SrAg2SiS4 (I222)

SrAg2SiS4 was modelled from SrAg2GeS4 (I222; itself a constructed crystal) by replacing Ge by Si.

How was it computed?
Our DFT code relaxed the cell in PBEsol, with our DFT code's soft PAW datasets, plane waves to 420 eV, Gaussian smearing of 0.1 eV. A copy was also relaxed with the hybrid HSE06 (our DFT code) and the machine-learned potential PET-OMat-S.

Computing times, on virtual CPUs of a shared AMD EPYC server
Method | k-points | One run
PBEsol (our DFT code) | 7×7×7 | 63 s on 1 CPU
r2SCAN (our DFT code) | 7×7×7 | 51 s on 1 CPU
MGGAC (VASP) | 7×7×7 | not given
r2SCAN0 (our DFT code) | 3×3×3 | 62 s on 1 CPU
HSE06 (our DFT code) | 7×7×7 | 53 s on 8 CPUs
PET-OMat-S | n/a | under 1 s on 1 CPU
One run is the wall time to compute the 8-atom cell from scratch, at fixed geometry with those k-points, plus any analysis of its bands, orbitals and charges, which differs between methods. Semilocal runs correct the energies, forces and stresses of r2SCAN0 (our DFT code) for a coarse k-mesh, and a single run's time leaves them out.

The formation energy's elemental references include the S8 molecule.

Where are the atoms?
The crystal is orthorhombic (I222). Its primitive cell in fractional coordinates:
a, b, c = 6.056, 6.056, 6.056 Å; α, β, γ = 113.21°, 112.77°, 102.64°
S 0.1528 0.0256 0.497
S 0.5286 0.6558 0.503
S 0.8472 0.3442 0.8728
S 0.4714 0.9744 0.1272
Si 0.5 0 0.5
Sr 0 0.5 0.5
Ag 0.2994 0.2994 0
Ag 0.7006 0.7006 0

Si has 4 S at 2.14 Å.

What does the calculation predict?
Property | PBEsol | HSE06 | PET-OMat-S
Band gap (eV) | 0.62 | 1.73 | n/a
Formation energy (eV/atom) | −0.900 | −0.991 | −0.874
Volume per atom (Å³) | 21.14 | 22.18 | 22.46
Bulk modulus (GPa) | 55 | n/a | 43
Harmonic-mean electron mass (m_e) | 0.261 | 0.255 | n/a
Harmonic-mean hole mass (m_e) | 0.37 | 0.42 | n/a

In PBEsol the gap is indirect; the valence edge is mainly S p and Ag d; the conduction edge is mainly Ag s and S s. r2SCAN0 typically makes a semiconductor's gap 0.7 eV too wide. The hybrid r2SCAN0 in our DFT code disagrees on the band gap, giving 2.69 eV.

What has been measured?
A sample of this composition has been made, with a cell that fits I-42m (Wessler et al., 2021).

What is known of its stability?
At 0 K, PBEsol finds no imaginary vibration at the zone centre.